Ca2AgInTe4 (I-42m)

This crystal was built from Mg2AgInTe4 (I-42m) by replacing Mg by Ca.

Structure relaxed by r2SCAN in our DFT code. Relaxed separately: the hybrid HSE06 (VASP) and PBEsol (our DFT code).

Computing times, on virtual CPUs of a shared AMD EPYC server
Method | k-points | One run
r2SCAN (our DFT code) | 5×5×5 | 85 s on 1 CPU
PBEsol (our DFT code) | 5×5×5 | 50 s on 1 CPU
r2SCAN+D4 (VASP) | 5×5×5 | not given
LMBJ (VASP) | 5×5×5 | not given
DD-r2SCANH (our DFT code) | 3×3×3 | 80 s on 2 CPUs
HSE06 (VASP) | 3×3×3 | not given
One run is the wall time to compute the 8-atom cell from scratch, at fixed geometry with those k-points, plus any analysis of its bands, orbitals and charges, which differs between methods. One run of DD-r2SCANH (our DFT code) leaves out the run for its permittivity. Semilocal runs correct the energies, forces and stresses of HSE06 (VASP) for a coarse k-mesh, and a single run's time leaves them out.

Spin-orbit coupling is left out of the properties listed below, though the crystal holds Te. For the thermal conductivity, force constants were fitted to randomly displaced supercells, with k-meshes of their own, for the phonons' Boltzmann equation with three-phonon, four-phonon and isotope scattering. The crystal is perfect, ordered and at its 0 K volume, and conduction and scattering by electrons are left out. With r2SCAN or PBEsol, half of about 90 measured crystals came within a fifth and nine in ten within a factor of 2, not counting the softest and most anharmonic, for which no value is given. Heat that tunnels between modes is added, by Wigner's formula. A learned potential lacks long-range dipole forces, and is typically 10 to 25% from DFT. The HSE06 k-mesh is coarse, which can put its gap about 0.05 eV off.

The crystal is tetragonal (I-42m). Its primitive cell in fractional coordinates:
a, b, c = 8.349, 8.349, 8.349 Å; α, β, γ = 132.18°, 132.18°, 69.95°
Ca 0.25 0.75 0.5
Ca 0.75 0.25 0.5
Ag 0 0 0
In 0.5 0.5 0
Te 0.8593 0.3649 0
Te 0.6351 0.6351 0.4943
Te 0.3649 0.8593 0
Te 0.1407 0.1407 0.5057

At 0 K, r2SCAN finds no imaginary vibration at the zone centre, though PBEsol finds almost no stiffness against one strain.

Method | Band gap (eV) | Formation energy (eV/atom) | Volume per atom (Å³) | Mean lattice thermal conductivity at 300 K (W/(m K))
r2SCAN | 1.64 | −0.967 | 39.17 | 0.74
HSE06 | 2.10 | −0.961 | 39.43 | n/a
PBEsol | 1.14 | −0.738 | 37.82 | n/a

In r2SCAN the valence edge is mainly Te p. The machine-learned potential PET-MAD-S 1.6+D3(BJ) disagrees on the mean lattice thermal conductivity at 300 K, giving 0.43 W/(m K).